Gd2Cu6As2P3 (I4/mmm)

The starting structure is that of Ca2Cu6P5 (I4/mmm), with Ca replaced by Gd, and the P on one of its sites replaced by As.

VASP relaxed the atoms and the lattice in PBE+U, with PBE PAW potentials (P, Cu, As, Gd), a 520 eV cutoff, Gaussian smearing of 0.1 eV, U = 6 eV on Gd f and 7×7×7 k-points along the computed cell's own vectors. The spins are collinear and spin–orbit coupling is left out, so no moment has an orbital part. An atom's moment is the part within a sphere round it, so the atoms' moments needn't add up to the cell's. In a test, a search of spin orders like the one below ended with antiparallel spins for three in four known antiferromagnets, and with parallel ones for seven in eight ferromagnets.

Computing times, on virtual CPUs of a shared server
Method | k-points | Work | Runs | Total CPU time
PBE+U (VASP) | 7×7×7 | 1 cell of 13 atoms, relaxed | 7 | 38 h
A total includes any relaxation, mostly from another method's geometry, and further runs for band edges, spin states, other properties or references, whose cells and meshes can differ.

The PBE+U formation energy is against the pure elements, each relaxed by the same method, and has no fitted corrections. In a test on known compounds, such values lay typically 0.05 eV per atom from measured enthalpies, and over 0.18 in one case of ten. It doesn't show whether the crystal is stable against other compounds.

Property | Method and value
Net spin moment of the 13-atom cell | PBE+U gives 14.17 μB
Formation energy | PBE+U gives −0.481 eV/atom
Volume | PBE+U gives 16.34 Å³ per atom

In PBE+U the state given has parallel spins, and no gap or one of under 0.1 eV. Its spins started with sizes of 7 μB on Gd. The crystal was first relaxed from a start with parallel spins, and two other patterns of signs were then tried at that geometry. The first state is the one given. The nearest other had antiparallel spins that cancel, and lay 2 meV per atom of Gd above it. So small a difference leaves the true order open. The relaxation kept the symmetry of the atoms and their starting spins. Any distortions of under 0.02 Å were then averaged out.

The crystal is tetragonal (I4/mmm). Its 13-atom cell in fractional coordinates:
a, b, c = 3.87, 3.87, 14.45 Å; α, β, γ = 97.69°, 82.31°, 90°
P 0.5 0.5 0
P 0.9029 0.0971 0.1941
P 0.0971 0.9029 0.8059
Cu 0.75 0.75 0.5
Cu 0.9506 0.5494 0.0987
Cu 0.4506 0.0494 0.0987
Cu 0.0494 0.4506 0.9013
Cu 0.5494 0.9506 0.9013
Cu 0.25 0.25 0.5
As 0.8048 0.1952 0.3905
As 0.1952 0.8048 0.6095
Gd 0.6446 0.3554 0.7108
Gd 0.3554 0.6446 0.2892

Spin moments in μB, in the same order of atoms:
PBE+U: −0.01 −0.03 −0.03 −0.01 −0.01 −0.01 −0.01 −0.01 −0.01 −0.03 −0.03 6.91 6.91